Relaxed structures: AgBiS2

In AgBiS2, every S atom was replaced by O, Se or Te. Each began in the structure of AgBiS2, and the atoms and the lattice relaxed within its symmetry.

AgBiO2 (R-3m), unstable to distortion according to a learned potential, relaxed in PBEsol (VASP):
{"group": "R-3m", "cell": {"a": 3.577, "c": 16.142}, "sites": [["Ag", "3a", 0, 0, 0], ["Bi", "3b", 0, 0, 0.5], ["O", "6c", 0, 0, 0.2439]]}

AgBiSe2 (R-3m), unstable to distortion according to a learned potential, relaxed in PBEsol (VASP):
{"group": "R-3m", "cell": {"a": 4.132, "c": 19.277}, "sites": [["Ag", "3a", 0, 0, 0], ["Bi", "3b", 0, 0, 0.5], ["Se", "6c", 0, 0, 0.2566]]}

AgBiSe2 (R-3m), held on the lattice of AgBiS2, relaxed in PBEsol (VASP):
{"group": "R-3m", "cell": {"a": 3.989, "c": 18.475}, "sites": [["Ag", "3a", 0, 0, 0], ["Bi", "3b", 0, 0, 0.5], ["Se", "6c", 0, 0, 0.2586]]}
